Computed properties of PtMn2Ni2 (P4/n)

This crystal was built from PtNi4 (I4/m) by making a 2 + 2 superlattice of Ni and Mn (001) planes.

VASP relaxed the cell in r2SCAN, with PBE PAW potentials (Mn_pv, Ni, Pt), a 500 eV cutoff, Gaussian smearing of 0.1 eV. A copy was also relaxed with PBEsol (VASP) and the machine-learned potential PET-OMat-S.

Computing times, on virtual CPUs of a shared Intel Xeon server
Method | k-points | One run
r2SCAN (VASP) | 5×5×4 | not given
PBEsol (VASP) | 5×5×4 | not given
PET-OMat-S | n/a | under 1 s on 1 CPU
PBEsol+DMFT (w2dynamics) | 6×6×6 | 11 min on 16 CPUs
One run is the wall time to compute the 20-atom cell from scratch, at fixed geometry with those k-points, plus any analysis of its bands, orbitals and charges, which differs between methods. DMFT's k-points and times are for primitive cells, which can have fewer atoms, and one run covers its bands and all the iterations of its loop.

The properties listed below are for a state with no moment on Mn or Ni. The formation energy's elemental references include antiferromagnetic fcc Mn. Optical values are for the mean permittivity over polarisations, from direct transitions, broadened by 0.1 eV or more, and lack excitons, local fields and phonons. They have a k-mesh of their own (8×8×6), which can leave them a few per cent off. Free electrons have Gaussian fillings of 0.2 eV here, and an assumed damping of 0.1 eV. In tests on known metals, the reflectance of orange or red light was typically 5 points off, but up to 30 in coloured ones such as copper and gold.

The crystal is tetragonal (P4/n). Its primitive cell in POSCAR format:
PtMn2Ni2
1.0
0 -5.6516 0
-5.6516 0 0
0 0 -7.171
Mn Ni Pt
8 8 4
Direct
0.5883 0.8111 0.9924
0.0883 0.3111 0.7576
0.4117 0.1889 0.9924
0.9117 0.6889 0.7576
0.8111 0.4117 0.9924
0.3111 0.9117 0.7576
0.1889 0.5883 0.9924
0.6889 0.0883 0.7576
0.597 0.8063 0.5028
0.097 0.3063 0.2472
0.403 0.1937 0.5028
0.903 0.6937 0.2472
0.8063 0.403 0.5028
0.3063 0.903 0.2472
0.1937 0.597 0.5028
0.6937 0.097 0.2472
0 0 0
0 0 0.5062
0.5 0.5 0.2438
0.5 0.5 0.75

At 0 K, PET-OMat-S finds no imaginary vibration in a supercell of 80 atoms. In r2SCAN it is unstable against its elements.

Method | Formation energy (eV/atom) | Volume per atom (Å³) | Reflectance at 589 nm (%) | Refractive index at 589 nm
r2SCAN | 0.187 | 11.45 | 74.4 | 2.78
PBEsol | −0.060 | 11.30 | 74.4 | 2.75
PET-OMat-S | −0.082 | 11.70 | n/a | n/a

It has no band gap in r2SCAN, and the states at the Fermi level are mainly Mn d and Ni d. Dynamical mean-field theory (PBEsol+DMFT in w2dynamics; U = 6 eV and J = 0.76 eV on Mn d; U = 8.5 eV and J = 0.93 eV on Ni d) describes the paramagnet at 600 K. Such results depend on U and J. The paramagnet is a metal whose quasiparticles are damped, so its mass enhancement is rough. It has a mass enhancement of 2.9 and unscreened d moments of up to 1.7 μB.